Relaxed structures from a DFT study of Ga on Al's site in MgAl2O4 (Fd-3m)

They can include metastable forms and reference structures, such as a clean host or a free molecule. Learned potentials proposed many of the starting structures, and made any amorphous part.

A periodic cell (Al23GaMg12O48), relaxed in r2SCAN:
84
Lattice="-8.0847 -4.0424 4.0424 -4.0424 4.0424 8.0847 -4.0424 8.0847 -4.0424" pbc="T T T"
Al -4.027 6.081 -2.001
Al -6.062 8.084 -2.02
O -5.945 6.173 -1.914
O -9.982 3.942 -0.113
O -4.152 6.182 -0.095
O -5.956 7.972 -0.109
Al -2.019 2.022 0.001
Al -8.074 4.043 -0.009
Al -6.062 6.063 -0.001
O -3.93 1.909 0.112
O -6.166 4.154 0.109
O -7.971 5.946 0.095
Mg -7.072 1.01 1.012
Mg -11.124 5.041 1.001
Mg -7.066 9.103 1.002
O -3.931 0.109 1.912
O -10.2 1.926 1.925
O -2.131 1.911 1.912
O -7.97 4.144 1.9
O -6.178 5.954 1.912
Al -10.087 0.013 2.039
Al -4.04 2.022 2.021
Al -6.06 4.043 2.02
Al -8.096 6.045 2.001
O -8.184 -0.11 2.139
O -5.951 2.131 2.13
O -12.238 3.941 2.142
O -4.15 3.935 2.13
O -10.008 6.16 2.117
O -8.215 7.954 2.059
Mg -5.052 -1.01 3.031
Mg -9.084 3.044 3.041
Mg -5.043 7.066 3.026
O -8.195 -1.915 3.93
O -9.986 -0.11 3.941
O -4.151 2.132 3.931
O -5.95 3.932 3.932
O -8.214 6.1 3.91
O -10.066 7.953 3.909
Al -8.082 0 4.043
Al -6.062 2.021 4.041
Al -4.039 4.042 4.04
Al -10.124 6.046 4.03
Ga -8.083 8.085 4.042
O -6.179 0.11 4.143
Al -12.133 4.043 4.05
O -7.97 1.916 4.154
O -10.225 4.144 4.155
O -12.029 5.946 4.154
O -6.099 8.216 4.174
O -7.95 10.069 4.175
Mg -11.113 1.011 5.052
Mg -7.065 5.045 5.06
Mg -11.122 9.104 5.058
O -7.982 0.109 5.946
O -10.212 5.955 5.946
Al -6.079 -0.012 6.046
O -6.171 1.906 5.954
O -12.015 4.155 5.959
O -3.93 4.153 5.951
O -7.951 8.215 6.025
Al -8.084 2.02 6.063
Al -10.105 4.042 6.064
Al -12.125 6.064 6.063
Al -14.145 8.084 6.063
O -9.996 2.132 6.175
O -8.192 3.931 6.175
O -14.037 6.172 6.18
O -5.952 6.179 6.172
O -12.235 7.973 6.168
Mg -9.094 -1.011 7.072
Mg -5.058 3.04 7.067
Mg -9.098 7.066 7.082
O -8.194 2.133 7.974
O -9.996 3.934 7.975
O -12.22 6.181 7.972
Al -10.104 2.021 8.085
Al -8.085 4.042 8.086
Al -14.126 6.082 8.097
O -10.213 0.109 8.194
O -12.013 1.909 8.195
O -6.174 4.153 8.195
O -10.212 1.91 9.994
Al -12.124 2.022 10.106

A periodic cell (Al23GaMg12O48, charge +2), relaxed in r2SCAN:
84
Lattice="-8.0847 -4.0424 4.0424 -4.0424 4.0424 8.0847 -4.0424 8.0847 -4.0424" pbc="T T T"
Al -4.025 6.101 -2
Al -6.057 8.059 -2.02
O -5.918 6.145 -1.914
O -9.997 3.98 -0.1
O -4.11 6.163 -0.111
O -5.915 7.934 -0.123
Al -8.083 4.042 0
Al -6.039 6.023 -0.004
O -3.922 1.896 0.144
Al -2.023 1.985 0.06
O -6.189 4.11 0.105
O -7.943 5.986 0.166
Mg -6.916 9.196 0.897
Mg -7.109 1.01 1.012
Mg -11.092 5.106 1.027
O -10.181 1.791 1.8
O -3.928 0.076 1.93
O -7.983 4.105 1.914
O -6.118 5.84 1.904
O -2.134 1.872 1.958
Al -4.048 1.983 2.048
Al -6.052 3.972 2.023
O -8.251 -0.096 2.144
O -12.191 3.931 2.125
Al -7.99 5.963 2.065
O -9.884 6.293 2.098
O -5.963 2.088 2.151
O -4.155 3.891 2.16
Al -10.119 -0.007 2.269
O -7.51 8.007 2.367
Mg -4.938 6.972 2.874
Mg -9.109 2.978 3.009
Mg -5.053 -1.011 3.067
O -6.416 8.156 3.462
O -8.208 -1.899 3.948
O -8.227 6.144 3.947
O -10.104 7.986 3.886
O -10.002 -0.121 4.046
O -4.169 2.106 3.963
O -5.966 3.906 3.954
Al -12.109 4.042 4.026
Al -10.126 6.025 4.027
Al -8.102 -0.001 4.062
Al -6.071 2.011 4.062
Al -4.063 4.042 4.064
O -10.208 4.152 4.108
O -12.015 5.963 4.112
O -6.184 0.095 4.211
O -7.989 1.898 4.168
Ga -8.277 8.084 4.237
O -7.987 10.024 4.185
Mg -11.142 0.998 5.116
Mg -7.065 5.042 5.07
Mg -11.169 9.152 5.07
O -12.003 4.192 5.916
O -10.212 5.981 5.92
O -8.085 0.12 5.961
O -6.181 1.862 5.985
O -3.952 4.178 5.967
Al -12.121 6.103 6.041
Al -6.308 0.007 6.079
Al -8.142 2.057 6.067
Al -10.105 4.068 6.059
O -14.031 6.286 6.12
O -7.926 8.183 6.063
O -10.04 2.169 6.179
O -8.202 3.944 6.176
O -5.984 6.223 6.183
O -12.231 8.016 6.191
Mg -9.156 -0.999 7.101
Mg -5.068 3.042 7.066
Mg -9.11 7.017 7.128
O -12.293 6.139 7.945
O -8.227 2.146 7.967
O -10.013 3.966 7.972
Al -14.191 6.165 7.992
Al -10.131 2.059 8.092
Al -8.099 4.042 8.101
O -10.243 0.15 8.199
O -12.047 1.936 8.213
O -6.174 4.14 8.204
O -10.234 1.954 10.007
Al -10.107 0.07 10.095
Al -12.145 2.031 10.115

A periodic cell (Al23GaMg12O48, charge -2), relaxed in r2SCAN:
84
Lattice="-8.0847 -4.0424 4.0424 -4.0424 4.0424 8.0847 -4.0424 8.0847 -4.0424" pbc="T T T"
Al -3.981 6.13 -1.96
O -5.956 6.187 -1.939
O -3.763 4.348 -1.716
O -9.968 3.969 -0.163
Al -8.035 4.049 -0.101
O -6.035 7.989 -0.123
Al -2.012 2.039 -0.005
O -6.12 4.175 0.031
O -7.976 5.926 0.026
Al -6.087 6.069 -0.023
O -4.236 6.252 -0.036
O -3.932 1.92 0.095
Mg -7.142 1.043 0.99
Mg -11.159 4.975 0.969
Mg -7.123 9.093 1.035
O -7.918 4.052 1.719
O -3.954 0.12 1.893
O -2.148 1.919 1.905
O -6.214 5.944 1.9
Al -2.046 0.001 2.013
Al -4.052 2.035 2.004
O -10.124 2.088 2.002
Al -6.065 4.042 1.962
Al -8.157 5.972 1.951
O -10.102 6.138 2.026
O -8.267 7.859 1.951
Al -10.111 8.049 2.018
Al -10.021 0.126 2.106
O -5.946 2.133 2.111
O -4.151 3.949 2.105
O -8.118 -0.099 2.213
O -12.291 3.97 2.16
Mg -5.074 -0.992 3.033
Mg -9.004 3.293 3.124
Mg -5.128 7.086 3.073
O -8.463 5.395 3.664
O -8.19 -1.935 3.937
O -4.157 2.152 3.921
O -5.953 3.954 3.916
O -10.181 7.859 3.86
O -9.912 -0.1 4.01
Al -6.07 2.048 4.043
Al -4.061 4.062 4.026
Al -10.176 5.972 3.971
Al -8.056 0.017 4.071
O -6.186 0.145 4.139
Al -12.229 4.049 4.093
O -7.962 1.971 4.165
O -10.409 4.053 4.209
O -12.103 5.926 4.152
Ga -7.945 7.851 4.187
O -7.891 10.091 4.238
Mg -11.138 1.042 4.984
Mg -7.123 5.152 5.005
Mg -11.094 9.093 5.005
O -7.989 0.145 5.94
O -3.943 4.158 5.948
O -10.228 5.944 5.914
O -6.156 1.917 5.971
O -12.097 4.176 6.008
Al -12.151 6.068 6.04
Al -8.084 2.048 6.058
Al -10.166 4.042 6.062
O -12.251 7.989 6.093
O -10.017 2.133 6.181
O -8.211 3.954 6.174
O -14.067 6.187 6.172
O -5.936 6.208 6.191
Mg -9.054 7.086 6.998
Mg -9.094 -0.991 7.054
Mg -5.021 3.012 7.107
O -12.165 6.251 7.892
O -8.207 2.152 7.97
O -10.022 3.948 7.976
Al -10.123 2.034 8.075
Al -8.101 4.062 8.066
Al -14.089 6.129 8.146
O -10.235 0.12 8.174
O -12.032 1.92 8.195
O -6.18 4.158 8.185
O -13.851 4.345 8.362
O -10.222 1.919 9.979
Al -10.115 0.001 10.082
Al -12.133 2.039 10.115

A periodic cell (Al23GaMg12O48, charge -1, atomic moments summing to 0.8 μB), relaxed in r2SCAN:
84
Lattice="-8.0847 -4.0424 4.0424 -4.0424 4.0424 8.0847 -4.0424 8.0847 -4.0424" pbc="T T T"
Al -4.014 6.103 -1.989
O -5.95 6.181 -1.918
O -9.959 3.965 -0.134
O -4.173 6.21 -0.073
O -5.985 7.978 -0.107
Al -2.026 2.027 -0.006
Al -8.063 4.047 -0.033
Al -6.07 6.069 -0.006
O -3.94 1.912 0.109
O -6.154 4.16 0.097
O -7.966 5.928 0.064
Mg -7.097 1.016 1.005
Mg -11.151 4.998 0.977
Mg -7.088 9.104 1.013
O -3.944 0.112 1.909
O -2.141 1.917 1.909
O -7.963 4.131 1.863
O -6.189 5.956 1.907
O -8.274 7.906 1.929
Al -10.081 0.045 2.047
Al -2.03 0.003 2.026
O -10.172 1.97 1.956
Al -4.048 2.026 2.016
Al -6.067 4.049 2.006
Al -8.126 6.034 1.979
O -5.956 2.135 2.122
O -4.153 3.94 2.122
O -10.052 6.124 2.076
O -8.171 -0.11 2.157
O -12.262 3.965 2.169
Mg -5.059 -1.008 3.042
Mg -5.066 7.076 3.034
Mg -9.072 3.096 3.055
O -8.204 -1.928 3.924
O -4.158 2.141 3.923
O -5.953 3.936 3.925
O -8.272 5.975 3.855
O -10.198 7.906 3.854
O -9.971 -0.11 3.956
Al -8.09 0.005 4.038
Al -6.072 2.024 4.037
Al -4.044 4.048 4.032
Al -10.148 6.034 4.002
Ga -8.091 8.086 4.036
O -6.209 0.119 4.119
Al -12.161 4.047 4.065
O -7.978 1.937 4.15
O -10.264 4.131 4.165
O -12.063 5.928 4.162
O -5.98 8.274 4.221
O -7.907 10.205 4.221
Mg -11.122 1.016 5.031
Mg -7.081 5.053 5.047
Mg -11.115 9.103 5.04
O -8.009 0.119 5.919
O -6.179 1.91 5.949
O -3.936 4.158 5.941
O -10.22 5.956 5.939
Al -6.1 -0.035 6.028
O -12.031 4.16 5.973
Al -8.091 2.024 6.056
Al -10.121 4.049 6.061
Al -12.133 6.069 6.058
O -12.235 7.977 6.143
O -7.907 8.274 6.147
O -10.006 2.135 6.172
O -8.203 3.936 6.175
O -14.046 6.181 6.178
O -5.96 6.185 6.167
Mg -9.086 -1.008 7.069
Mg -5.057 3.04 7.071
Mg -9.093 7.076 7.062
O -8.204 2.141 7.97
O -10.006 3.94 7.975
O -12.201 6.21 7.954
Al -10.112 2.026 8.079
Al -8.096 4.048 8.084
Al -14.117 6.103 8.114
O -10.218 0.112 8.183
O -12.019 1.912 8.188
O -6.187 4.158 8.192
O -10.219 1.917 9.986
Al -10.102 0.003 10.097
Al -12.133 2.027 10.102

A periodic cell (Al23GaMg12O48, charge -2), relaxed in r2SCAN:
84
Lattice="-8.0847 -4.0424 4.0424 -4.0424 4.0424 8.0847 -4.0424 8.0847 -4.0424" pbc="T T T"
Al -3.976 6.105 -1.971
O -5.938 6.177 -1.935
O -9.944 3.978 -0.155
Al -8.019 4.072 -0.097
O -4.206 6.224 -0.051
O -6.007 7.981 -0.114
Al -2.017 2.025 0.012
O -7.956 5.925 0.023
Al -6.066 6.066 -0.012
O -3.933 1.909 0.11
O -6.109 4.18 0.05
Mg -7.216 1.001 0.982
Mg -11.146 4.963 0.985
Mg -7.099 9.096 1.03
O -7.931 4.08 1.754
O -3.95 0.109 1.91
O -2.153 1.908 1.92
O -6.193 5.94 1.899
O -8.29 7.854 1.851
Al -2.035 -0.008 2.023
Al -4.065 2.02 2.016
O -10.139 2.074 2.035
Al -6.067 4.036 1.973
Al -8.137 5.986 1.961
Al -10.102 8.043 2.017
Al -10.006 0.107 2.113
O -5.969 2.118 2.114
O -4.156 3.932 2.117
O -10.092 6.126 2.051
O -12.279 3.961 2.169
O -8.094 -0.134 2.28
Mg -5.076 -0.992 3.054
Mg -9.006 3.251 3.13
Mg -5.156 7.106 3.104
O -8.42 5.514 3.728
O -4.162 2.14 3.928
O -5.956 3.935 3.922
O -10.07 7.866 3.882
O -8.204 -1.957 3.972
O -9.936 -0.108 4.021
Al -6.075 2.029 4.048
Al -4.062 4.053 4.036
Al -10.158 5.978 3.983
Al -8.064 -0.003 4.105
Al -12.2 4.037 4.09
Ga -7.856 7.881 4.06
O -6.204 0.136 4.154
O -7.969 1.958 4.191
O -10.372 4.064 4.212
O -12.074 5.932 4.155
O -7.843 10.119 4.234
Mg -11.136 1.038 5.026
Mg -7.088 5.111 5.032
Mg -11.064 9.085 5
O -10.207 5.945 5.919
O -7.982 0.132 5.977
O -6.158 1.912 5.987
O -3.937 4.149 5.957
O -12.08 4.168 6.004
Al -12.128 6.075 6.045
Al -8.08 2.042 6.08
Al -10.157 4.039 6.074
O -12.238 7.999 6.08
O -10.01 2.128 6.197
O -8.207 3.948 6.192
O -14.04 6.183 6.18
O -5.936 6.197 6.204
O -7.825 8.325 6.255
Mg -9.062 7.079 7.032
Mg -9.102 -1.009 7.067
Mg -5.012 3.007 7.117
O -12.111 6.303 7.885
O -8.203 2.142 7.986
O -10.023 3.941 7.989
Al -10.127 2.028 8.09
Al -8.104 4.051 8.088
O -10.237 0.11 8.181
O -12.036 1.91 8.206
O -6.181 4.145 8.196
Al -14.043 6.143 8.163
O -13.613 4.414 8.442
O -10.219 1.91 9.994
Al -10.1 -0.001 10.088
Al -12.126 2.027 10.139

A periodic cell (Al23GaMg12O48, charge -2), relaxed in r2SCAN:
84
Lattice="-8.0847 -4.0424 4.0424 -4.0424 4.0424 8.0847 -4.0424 8.0847 -4.0424" pbc="T T T"
Al -3.972 6.118 -1.969
Al -6.067 8.08 -2.005
O -5.926 6.177 -1.928
O -9.905 3.985 -0.152
Al -8.009 4.052 -0.08
O -5.995 7.974 -0.098
Al -2.017 2.023 0.002
O -7.928 5.892 0.014
Al -6.052 6.065 -0.006
O -4.181 6.224 -0.044
O -3.93 1.907 0.113
O -6.098 4.166 0.078
Mg -7.151 1.005 1.002
Mg -11.162 4.927 0.96
Mg -7.097 9.086 1.041
O -8.341 7.817 1.715
O -7.924 4.093 1.794
O -3.94 0.106 1.919
O -2.142 1.911 1.92
O -6.181 5.947 1.91
Al -8.139 5.993 1.948
O -10.126 2.04 2.022
Al -4.047 2.019 2.023
Al -6.053 4.042 1.992
O -10.093 6.082 2.047
Al -10.028 0.091 2.083
O -5.95 2.124 2.121
O -4.141 3.934 2.127
O -8.119 -0.129 2.237
O -12.274 3.98 2.206
Mg -5.052 -1 3.086
Mg -9.02 3.197 3.102
Mg -5.098 7.096 3.075
O -8.356 5.683 3.769
O -10.187 7.861 3.831
O -8.206 -1.961 3.946
O -4.15 2.139 3.932
O -5.942 3.93 3.928
O -9.944 -0.116 3.996
Al -6.069 2.02 4.046
Al -4.04 4.046 4.04
Al -10.152 5.997 3.98
Ga -7.931 7.999 3.99
Al -8.082 -0.001 4.072
O -6.238 0.131 4.115
Al -12.18 4.043 4.093
O -7.971 1.962 4.179
O -10.321 4.088 4.2
O -12.073 5.918 4.173
O -7.833 10.305 4.273
Mg -11.119 1.025 5.028
Mg -7.08 5.064 5.041
Mg -11.068 9.089 5.011
O -8.005 0.124 5.936
O -10.195 5.952 5.927
Al -6.091 -0.068 6.023
O -6.159 1.904 5.969
O -12.041 4.165 6.001
O -3.924 4.155 5.95
Al -8.077 2.028 6.072
Al -10.13 4.046 6.072
Al -12.117 6.071 6.055
O -12.213 7.98 6.096
Al -14.122 8.084 6.056
O -10 2.131 6.192
O -8.197 3.937 6.193
O -14.035 6.18 6.186
O -5.951 6.19 6.178
O -7.834 8.325 6.239
Mg -9.052 7.082 7.037
Mg -9.077 -1.015 7.075
Mg -5.027 3.025 7.096
O -12.12 6.267 7.916
O -8.194 2.139 7.982
O -10.005 3.939 7.989
Al -10.108 2.026 8.093
Al -8.093 4.045 8.095
O -10.214 0.11 8.187
O -12.016 1.906 8.201
O -6.182 4.15 8.199
Al -14.055 6.135 8.153
O -13.716 4.36 8.393
O -10.205 1.914 9.996
Al -12.122 2.029 10.124

A periodic cell (Al51GaMg26O104), relaxed in r2SCAN:
182
Lattice="12.1271 4.0424 0 4.0424 0 12.1271 0 -12.1271 4.0424" pbc="T T T"
Mg 9.093 1.01 1.01
O 1.911 -2.129 1.914
O 9.995 -2.131 1.911
O 4.152 0.097 1.899
O 12.236 0.114 1.914
Al 2.021 -4.04 2.023
Al 8.085 -2.021 2.021
Al 6.063 -0.001 2.02
Al 12.126 2.023 2.024
O 3.934 -4.15 2.133
O 6.174 -1.911 2.131
O 7.974 -0.109 2.132
O 10.212 2.129 2.131
Mg 7.077 -5.05 3.033
Mg 3.032 -1.01 3.033
Mg 11.114 -1.008 3.03
O 6.175 -8.197 3.933
O 3.932 -5.952 3.932
O 12.012 -5.954 3.927
O 2.131 -4.152 3.934
O 10.211 -4.152 3.926
O 7.975 -1.911 3.932
O 6.174 -0.112 3.931
O 12.011 2.128 3.934
Al 8.085 -8.086 4.043
Al 2.019 -6.064 4.04
Al 10.103 -6.064 4.039
Al 4.043 -4.041 4.043
Al 12.12 -4.04 4.033
Al 6.065 -2.022 4.043
Al 8.084 -0.002 4.044
Al 10.102 2.018 4.042
O 4.152 -10.228 4.14
O 1.9 -7.975 4.139
O 12.235 -2.127 4.148
O 9.996 -7.976 4.151
O 8.193 -6.174 4.152
O 5.955 -3.933 4.153
O 4.153 -2.13 4.152
O 1.899 0.097 4.153
O 9.994 0.109 4.153
O 8.194 1.909 4.155
Mg 0.998 -11.128 5.041
Mg 5.059 -7.069 5.046
Mg 9.098 -3.03 5.05
Mg 5.059 1.002 5.06
Mg 13.137 1.011 5.051
O 12.224 -3.933 5.94
O 5.947 -10.216 5.954
Al 4.029 -10.125 6.045
Al 2.002 -8.098 6.044
O 8.195 -7.974 5.952
O 1.911 -6.18 5.953
O 9.996 -6.175 5.951
O 4.155 -3.931 5.953
O 5.954 -2.129 5.954
O 8.194 0.109 5.955
O 9.996 1.909 5.954
O 3.912 -8.215 6.111
Al 10.104 -8.086 6.063
Al 8.086 -6.062 6.064
Al 6.067 -4.04 6.065
Al 4.043 -2.021 6.064
Al 12.126 -2.022 6.06
Al 10.106 0 6.063
Al 8.086 2.021 6.067
Al 14.145 4.04 6.062
O 2.116 -10.011 6.159
O 12.013 -8.197 6.176
O 6.174 -5.953 6.18
O 7.979 -4.149 6.169
O 2.13 -1.913 6.173
O 10.216 -1.91 6.173
O 3.931 -0.112 6.174
O 12.019 -0.11 6.172
Mg 7.082 -9.102 7.069
Mg 11.116 -5.054 7.072
Mg 3.026 -5.045 7.068
Mg 7.076 -1.012 7.076
O 3.911 -10.061 7.955
O 2.065 -8.216 7.954
O 10.209 -8.199 7.976
O 7.989 -5.942 7.975
O 6.186 -4.14 7.975
O 3.932 -1.912 7.975
O 12.018 -1.909 7.972
O 10.218 -0.108 7.974
Al 2 -10.126 8.072
Ga 4.041 -8.086 8.087
Al 12.118 -8.092 8.089
Al 6.083 -6.044 8.097
Al 8.094 -4.036 8.081
Al 10.109 -2.018 8.085
Al 4.042 -0.001 8.084
Al 12.129 0.001 8.083
Al 14.147 2.022 8.084
O 6.018 -7.954 8.216
O 12.223 -6.185 8.195
O 4.173 -6.11 8.216
O 10.002 -3.929 8.194
O 8.2 -2.129 8.193
O 5.954 0.11 8.193
O 14.039 0.112 8.196
O 12.237 1.912 8.195
Mg 9.095 -7.074 9.097
Mg 5.053 -3.032 9.095
Mg 13.13 -3.025 9.101
Mg 9.098 1.008 9.097
O 12.233 -7.978 10
O 5.968 -6.159 10.011
O 14.038 -6.174 9.99
O 8.199 -3.93 9.994
O 10 -2.13 9.996
O 4.151 0.107 9.995
O 12.238 0.109 9.995
O 14.038 1.912 9.995
Al 6.083 -8.072 10.126
O 4.173 -7.954 10.061
Al 12.125 -6.066 10.105
Al 4.056 -6.044 10.126
Al 10.107 -4.041 10.106
Al 8.087 -2.022 10.103
Al 6.063 -0.002 10.104
Al 14.15 0.002 10.107
Al 12.127 2.021 10.106
O 6.174 -9.989 10.217
O 7.988 -8.195 10.229
O 10.216 -5.953 10.218
O 12.017 -4.154 10.217
O 3.934 -4.139 10.228
O 6.174 -1.913 10.214
O 14.265 -1.91 10.216
O 7.976 -0.114 10.212
O 10.217 2.131 10.216
Mg 3.025 -9.101 11.125
Mg 11.114 -9.097 11.119
Mg 7.086 -5.042 11.128
Mg 11.119 -1.01 11.116
Mg 15.158 3.03 11.116
O 7.978 -10 12.021
O 6.185 -8.194 12.031
O 14.257 -8.195 12.016
O 12.018 -5.953 12.017
O 3.933 -5.941 12.03
O 10.216 -4.152 12.018
O 7.977 -1.915 12.013
O 6.174 -0.114 12.013
O 14.255 -0.107 12.019
O 12.017 2.13 12.018
Al 6.066 -10.106 12.129
Al 8.092 -8.087 12.136
Al 10.108 -6.063 12.13
Al 4.041 -4.035 12.134
Al 12.126 -4.041 12.126
Al 6.064 -2.021 12.127
Al 14.149 -2.018 12.128
Al 8.087 -0.007 12.12
Al 10.105 2.018 12.126
O 4.153 -10.218 12.238
O 10 -7.975 12.243
O 8.199 -6.173 12.243
O 5.954 -3.928 12.242
O 14.036 -3.93 12.237
O 4.152 -2.127 12.241
O 12.238 -2.13 12.236
O 10 0.108 12.235
Mg 5.054 -7.073 13.138
Mg 13.135 -7.077 13.136
Mg 9.097 -3.03 13.139
O 5.952 -10.218 14.039
O 8.199 -7.975 14.044
O 10 -6.172 14.042
O 12.235 -3.931 14.036
Al 4.04 -10.108 14.146
Al 14.145 -4.043 14.145
Al 10.109 -8.084 14.152
Al 8.087 -6.062 14.15
O 3.928 -8.195 14.252
O 12.019 -8.196 14.26
O 6.175 -5.951 14.258
O 14.255 -5.955 14.254
Mg 7.073 -9.097 15.159

A periodic cell (Al51GaMg26O104, charge -2), relaxed in r2SCAN:
182
Lattice="12.1271 4.0424 0 4.0424 0 12.1271 0 -12.1271 4.0424" pbc="T T T"
Mg 9.078 1.018 1.017
O 4.217 -0.035 1.724
O 1.938 -2.066 1.95
O 9.997 -2.126 1.92
O 12.247 0.162 1.944
Al 2.036 -3.994 2.047
Al 8.096 -2.02 2.03
Al 6.073 -0.016 1.99
O 3.945 -4.133 2.145
O 6.204 -1.922 2.135
O 7.982 -0.115 2.135
Al 12.137 2.049 2.053
O 10.193 2.13 2.133
Mg 7.083 -5.028 3.049
Mg 11.124 -0.991 3.021
Mg 3.093 -0.798 3.1
O 6.189 -8.194 3.948
O 11.997 -5.956 3.899
O 3.942 -5.937 3.948
O 2.137 -4.141 3.944
O 10.211 -4.148 3.907
O 7.976 -1.91 3.94
O 6.175 -0.102 3.935
Al 2.025 -6.063 4.037
Al 10.103 -6.06 4.031
Al 12.121 -4.03 4.014
Al 6.057 -1.998 4.05
Al 10.068 2.003 4.042
O 11.948 2.104 3.954
O 4.175 -10.282 4.073
Al 8.09 -8.081 4.05
O 1.874 -7.96 4.1
O 9.997 -7.975 4.148
O 8.199 -6.168 4.15
Al 4.041 -4.018 4.056
O 12.239 -2.104 4.14
Al 8.067 -0.001 4.054
O 5.95 -3.913 4.157
O 4.147 -2.105 4.156
O 1.716 -0.029 4.216
O 9.981 0.095 4.153
O 8.18 1.897 4.167
Mg 0.94 -11.188 4.984
Mg 9.122 -3.014 5.04
Mg 13.145 1.038 5.045
Mg 5.003 1.112 5.007
Mg 5.037 -7.097 5.081
O 5.942 -10.245 5.94
O 8.186 -7.973 5.95
O 10.004 -6.17 5.938
O 12.199 -3.919 5.898
Al 3.97 -10.217 5.991
O 3.861 -8.332 5.974
Al 2.007 -8.15 6.036
O 1.928 -6.195 5.951
O 4.154 -3.924 5.965
O 5.954 -2.122 5.957
O 8.206 0.101 5.966
O 9.996 1.892 5.964
O 2.017 -10.053 6.053
Al 10.083 -8.087 6.069
Al 8.093 -6.049 6.066
O 7.984 -4.125 6.133
Al 6.07 -4.035 6.066
Al 4.045 -2.001 6.064
Al 12.151 -2.024 6.054
Al 10.119 -0.003 6.062
Al 8.092 2.021 6.096
Al 14.111 4.029 6.072
O 11.97 -8.2 6.189
O 6.185 -5.946 6.184
O 2.132 -1.921 6.198
O 10.237 -1.901 6.17
O 3.928 -0.098 6.179
O 12.038 -0.105 6.166
Mg 7.042 -9.089 7.1
Mg 3.076 -5.102 7.1
Mg 11.143 -5.055 7.063
Mg 7.071 -1.002 7.073
O 3.66 -10.788 7.703
O 1.939 -8.332 7.892
O 8.066 -5.855 7.947
Al 1.948 -10.216 8.011
O 10.155 -8.212 7.989
O 6.219 -4.11 7.963
O 3.943 -1.908 7.98
O 12.054 -1.908 7.972
O 10.25 -0.11 7.975
Al 12.033 -8.118 8.137
Al 6.13 -6.019 8.148
Al 8.128 -4.009 8.051
Al 10.144 -2.014 8.078
Al 4.043 0.008 8.071
Al 12.161 -0.004 8.074
Al 14.165 2.016 8.088
Ga 4.176 -8.322 8.217
O 12.159 -6.232 8.213
O 10.039 -3.906 8.179
O 8.225 -2.116 8.17
O 5.954 0.107 8.199
O 14.069 0.103 8.195
O 12.252 1.905 8.197
O 4.245 -6.105 8.283
O 6.391 -7.806 8.358
Mg 9.033 -7.068 9.1
Mg 13.184 -3.061 9.077
Mg 5.06 -3.045 9.089
Mg 9.136 0.99 9.114
O 14.021 -6.197 9.983
O 8.228 -3.916 9.974
O 10.02 -2.124 9.98
O 4.146 0.105 9.991
O 12.261 0.11 9.984
O 14.046 1.913 9.993
O 12.174 -7.972 10.07
Al 12.11 -6.07 10.108
O 6.043 -6.049 10.079
Al 10.124 -4.036 10.097
Al 8.092 -2.035 10.073
Al 6.061 -0.015 10.092
Al 14.167 -0.001 10.111
Al 12.143 2.023 10.106
Al 6.153 -8.006 10.198
Al 4.119 -6.018 10.17
O 10.196 -5.943 10.23
O 12.025 -4.146 10.218
O 6.176 -1.923 10.2
O 14.285 -1.907 10.229
O 7.987 -0.14 10.174
O 10.245 2.141 10.21
O 6.207 -9.982 10.258
O 8.07 -8.204 10.333
O 3.939 -4.107 10.259
O 4.316 -7.803 10.432
Mg 3.058 -9.089 11.083
Mg 11.165 -1.032 11.089
Mg 15.157 3.029 11.113
Mg 11.083 -9.116 11.154
Mg 7.148 -4.971 11.188
O 14.255 -8.199 12.026
O 12.016 -5.934 12.026
O 10.22 -4.13 12.023
O 7.993 -1.951 11.957
O 6.184 -0.127 11.979
O 14.241 -0.08 12.021
Al 8.132 -0.043 12.047
O 12.031 2.14 12.013
Al 6.088 -10.101 12.145
O 8.012 -10.031 12.061
O 6.279 -8.202 12.12
Al 10.115 -6.046 12.146
O 3.926 -5.843 12.11
Al 12.137 -4.032 12.125
Al 6.085 -2.002 12.146
Al 14.171 -2.007 12.134
Al 10.116 2.011 12.121
O 4.158 -10.219 12.238
Al 8.136 -8.1 12.196
Al 4.039 -3.991 12.165
O 14.044 -3.929 12.229
O 12.257 -2.128 12.243
O 10.071 0.106 12.178
O 10.029 -7.962 12.292
O 8.226 -6.157 12.282
O 5.967 -3.885 12.275
O 4.16 -2.095 12.261
Mg 5.058 -7.065 13.098
Mg 13.133 -7.07 13.127
Mg 9.097 -3.002 13.151
O 12.246 -3.928 14.037
O 5.956 -10.231 14.05
Al 4.042 -10.104 14.131
O 8.23 -7.965 14.092
O 10.018 -6.153 14.066
Al 14.154 -4.041 14.129
O 3.929 -8.188 14.232
Al 10.13 -8.067 14.182
Al 8.096 -6.049 14.175
O 14.251 -5.952 14.243
O 12.037 -8.187 14.268
O 6.181 -5.928 14.254
Mg 7.076 -9.098 15.177
